Relaxed structures: InAlO3

Biaxial strain was applied to InAlO3 in the (10-10) plane. Positive strain is tensile. Indices refer to the conventional cell of the ordered crystal (R3c). The atoms and the rest of the lattice relaxed, so that the only stress is the imposed one.

InAlO3 (R3c), -1% biaxial strain in the (10-10) plane, relaxed in r2SCAN:
{"group": "Cc", "cell": {"a": 8.965, "b": 5.09, "c": 5.311, "beta": 124.07}, "sites": [["Al", "4a", 0.1015, 0.2499, 0.0527], ["In", "4a", 0.3784, 0.2518, 0.8868], ["O", "4a", 0.0353, 0.0448, 0.2704], ["O", "4a", 0.1397, 0.4404, 0.7708], ["O", "4a", 0.3451, 0.1459, 0.2693]]}

InAlO3 (R3c), -1% biaxial strain in the (10-10) plane, relaxed in PBEsol:
{"group": "Cc", "cell": {"a": 8.977, "b": 5.096, "c": 5.317, "beta": 124.1}, "sites": [["Al", "4a", 0.1014, 0.25, 0.0523], ["In", "4a", 0.378, 0.2518, 0.8857], ["O", "4a", 0.0353, 0.0447, 0.2709], ["O", "4a", 0.1399, 0.44, 0.7713], ["O", "4a", 0.3455, 0.1457, 0.2698]]}

InAlO3 (R3c), -2% biaxial strain in the (10-10) plane, relaxed in r2SCAN:
{"group": "Cc", "cell": {"a": 9.028, "b": 5.038, "c": 5.28, "beta": 124.43}, "sites": [["Al", "4a", 0.1021, 0.2498, 0.0528], ["In", "4a", 0.3763, 0.2538, 0.8825], ["O", "4a", 0.0361, 0.045, 0.2718], ["O", "4a", 0.1401, 0.4413, 0.7731], ["O", "4a", 0.3454, 0.1467, 0.2698]]}

InAlO3 (R3c), -2% biaxial strain in the (10-10) plane, relaxed in PBEsol:
{"group": "Cc", "cell": {"a": 9.042, "b": 5.044, "c": 5.286, "beta": 124.47}, "sites": [["Al", "4a", 0.102, 0.2499, 0.0525], ["In", "4a", 0.3759, 0.2538, 0.8812], ["O", "4a", 0.0359, 0.045, 0.2722], ["O", "4a", 0.1404, 0.441, 0.7738], ["O", "4a", 0.3458, 0.1465, 0.2703]]}

InAlO3 (R3c), -3% biaxial strain in the (10-10) plane, relaxed in r2SCAN:
{"group": "Cc", "cell": {"a": 9.096, "b": 4.987, "c": 5.251, "beta": 124.82}, "sites": [["Al", "4a", 0.1026, 0.2497, 0.0529], ["In", "4a", 0.3742, 0.256, 0.8778], ["O", "4a", 0.0368, 0.0454, 0.2732], ["O", "4a", 0.1406, 0.4424, 0.7758], ["O", "4a", 0.3457, 0.1475, 0.2704]]}

InAlO3 (R3c), -3% biaxial strain in the (10-10) plane, relaxed in PBEsol:
{"group": "Cc", "cell": {"a": 9.111, "b": 4.993, "c": 5.258, "beta": 124.88}, "sites": [["Al", "4a", 0.1025, 0.2498, 0.0527], ["In", "4a", 0.3738, 0.256, 0.8767], ["O", "4a", 0.0366, 0.0456, 0.2735], ["O", "4a", 0.141, 0.4419, 0.7763], ["O", "4a", 0.3461, 0.1473, 0.2707]]}

InAlO3 (R3c), -3% biaxial strain in the (10-10) plane, other dimensions held, relaxed in r2SCAN:
{"group": "Cc", "cell": {"a": 8.905, "b": 4.987, "c": 5.234, "beta": 124.55}, "sites": [["Al", "4a", 0.1014, 0.2499, 0.0517], ["In", "4a", 0.3747, 0.2535, 0.8772], ["O", "4a", 0.0382, 0.0449, 0.274], ["O", "4a", 0.1397, 0.4428, 0.7752], ["O", "4a", 0.346, 0.1492, 0.2719]]}

InAlO3 (R3c), -3% biaxial strain in the (10-10) plane, other dimensions held, relaxed in PBEsol:
{"group": "Cc", "cell": {"a": 8.916, "b": 4.993, "c": 5.238, "beta": 124.57}, "sites": [["Al", "4a", 0.1014, 0.2499, 0.0516], ["In", "4a", 0.3743, 0.2535, 0.876], ["O", "4a", 0.038, 0.045, 0.2744], ["O", "4a", 0.14, 0.4424, 0.7757], ["O", "4a", 0.3463, 0.1489, 0.2723]]}
